Relaxed structures: Ba2ZnUO6

One point defect at a time was put into Ba2ZnUO6: O vacancy; Zn-on-Ba antisite; Li interstitial. The perfect cell has 30 atoms. In each cell the atoms and the lattice relaxed.

Ba2ZnUO6 (Fm-3m), relaxed in LDA:
{"group": "Fm-3m", "cell": {"a": 8.258}, "sites": [["Ba", "8c", 0.25, 0.25, 0.25], ["O", "24e", 0, 0, 0.2494], ["U", "4a", 0, 0, 0], ["Zn", "4b", 0, 0, 0.5]]}

Ba2ZnUO6 (Fm-3m), relaxed in r2SCAN+D3(BJ)-ATM:
{"group": "Fm-3m", "cell": {"a": 8.377}, "sites": [["Ba", "8c", 0.25, 0.25, 0.25], ["O", "24e", 0, 0, 0.248], ["U", "4a", 0, 0, 0], ["Zn", "4b", 0, 0, 0.5]]}

A neutral Zn-on-Ba antisite in Ba2ZnUO6 (Fm-3m), 30-atom cell, relaxed in r2SCAN:
30
Lattice="4.1422 0.007 4.2115 4.1287 0.0452 -4.198 4.2133 12.7375 -0.0504" pbc="T T T"
Zn 6.646 7.395 -2.741
O 8.336 12.614 -2.164
Ba 6.127 2.27 -2.062
O 4.911 8.092 -2.126
O 7.98 8.706 -2.07
Ba 6.255 10.742 -2.146
O 4.016 4.327 -1.997
O 10.399 8.526 -0.372
O 8.288 6.438 -0.193
Zn 4.403 8.457 -0.186
O 4.247 10.598 -0.219
O 4.135 2.177 -0.092
O 6.251 12.74 -0.082
Zn 4.092 0.144 0.033
O 2.013 4.109 -0.001
Zn 8.212 4.319 0.016
U 8.325 8.422 0.014
O 10.364 12.682 0.017
U 12.444 12.767 -0.037
O 8.175 2.088 0.143
U 4.057 4.295 0.058
O 6.117 4.27 0.099
O 8.31 10.43 0.217
O 3.858 6.459 0.376
O 6.319 8.463 0.496
O 4.048 0.113 2.147
Ba 6.164 2.179 2.135
O 4.12 4.041 2.092
Ba 6.213 6.273 2.083
Ba 6.196 10.656 2.094

A neutral Zn-on-Ba antisite in Ba2ZnUO6 (Fm-3m), 30-atom cell, relaxed in PBEsol:
30
Lattice="4.1295 0.0088 4.184 4.1245 0.042 -4.1789 4.2034 12.6084 -0.0473" pbc="T T T"
Zn 6.644 7.334 -2.732
Ba 6.113 2.248 -2.054
O 4.913 8.003 -2.119
O 7.962 8.659 -2.054
Ba 6.235 10.646 -2.129
O 8.325 12.45 -2.149
O 3.999 4.296 -1.999
O 10.369 8.446 -0.4
O 8.277 6.362 -0.22
Zn 4.408 8.379 -0.187
O 4.242 10.477 -0.243
O 4.134 2.146 -0.131
O 6.23 12.614 -0.087
Zn 4.082 0.114 0.029
O 2.011 4.05 -0.001
U 4.047 4.245 0.05
Zn 8.191 4.266 0.016
U 8.312 8.343 0.015
O 10.344 12.542 0.027
U 12.414 12.634 -0.039
O 6.097 4.222 0.092
O 8.148 2.075 0.17
O 8.289 10.352 0.244
O 3.864 6.405 0.382
O 6.315 8.373 0.513
O 4.023 0.143 2.132
Ba 6.149 2.157 2.118
O 4.108 3.968 2.078
Ba 6.185 6.202 2.071
Ba 6.186 10.55 2.081

A neutral Zn-on-Ba antisite in Ba2ZnUO6 (Fm-3m), 30-atom cell, relaxed in LDA:
30
Lattice="4.0926 0.0094 4.1346 4.0816 0.0358 -4.1237 4.1549 12.4689 -0.0341" pbc="T T T"
Zn 6.572 7.242 -2.675
O 4.864 7.901 -2.069
Ba 6.167 10.521 -2.083
O 8.233 12.316 -2.088
Ba 6.053 2.216 -2.024
O 3.961 4.239 -1.993
O 7.886 8.559 -2.029
O 10.274 8.345 -0.378
O 8.182 6.275 -0.209
Zn 4.349 8.292 -0.165
O 4.184 10.348 -0.224
O 4.083 2.115 -0.118
O 6.168 12.467 -0.069
Zn 4.041 0.101 0.031
O 1.983 4.013 -0.004
U 4.008 4.203 0.05
Zn 8.111 4.212 0.022
U 8.228 8.247 0.029
O 10.228 12.411 0.046
U 12.285 12.49 -0.018
O 6.047 4.163 0.09
O 8.076 2.061 0.166
O 8.208 10.252 0.249
O 3.823 6.344 0.39
O 6.241 8.289 0.513
O 3.984 0.134 2.095
Ba 6.089 2.129 2.096
O 4.074 3.929 2.069
Ba 6.125 6.128 2.052
Ba 6.119 10.439 2.069

A neutral Zn-on-Ba antisite in Ba2ZnUO6 (Fm-3m), 30-atom cell, relaxed in r2SCAN+D3(BJ)-ATM:
30
Lattice="4.1384 0.0075 4.1951 4.1231 0.0417 -4.1799 4.2042 12.6937 -0.0434" pbc="T T T"
Zn 6.63 7.351 -2.708
Ba 6.122 2.258 -2.052
O 4.899 8.052 -2.106
O 7.97 8.675 -2.065
Ba 6.244 10.698 -2.127
O 8.321 12.567 -2.14
O 4.014 4.315 -1.999
O 10.382 8.496 -0.364
O 8.27 6.412 -0.195
Zn 4.387 8.431 -0.167
O 4.234 10.556 -0.212
O 4.128 2.166 -0.093
O 6.237 12.694 -0.073
Zn 4.088 0.132 0.032
O 2.013 4.1 -0.002
Zn 8.203 4.301 0.021
U 8.315 8.393 0.02
O 10.35 12.641 0.027
U 12.425 12.72 -0.027
O 8.168 2.085 0.146
U 4.054 4.281 0.056
O 6.11 4.256 0.095
O 8.3 10.404 0.22
O 3.85 6.44 0.382
O 6.311 8.438 0.495
O 4.043 0.112 2.135
Ba 6.157 2.17 2.127
O 4.118 4.027 2.089
Ba 6.206 6.251 2.078
Ba 6.188 10.623 2.092
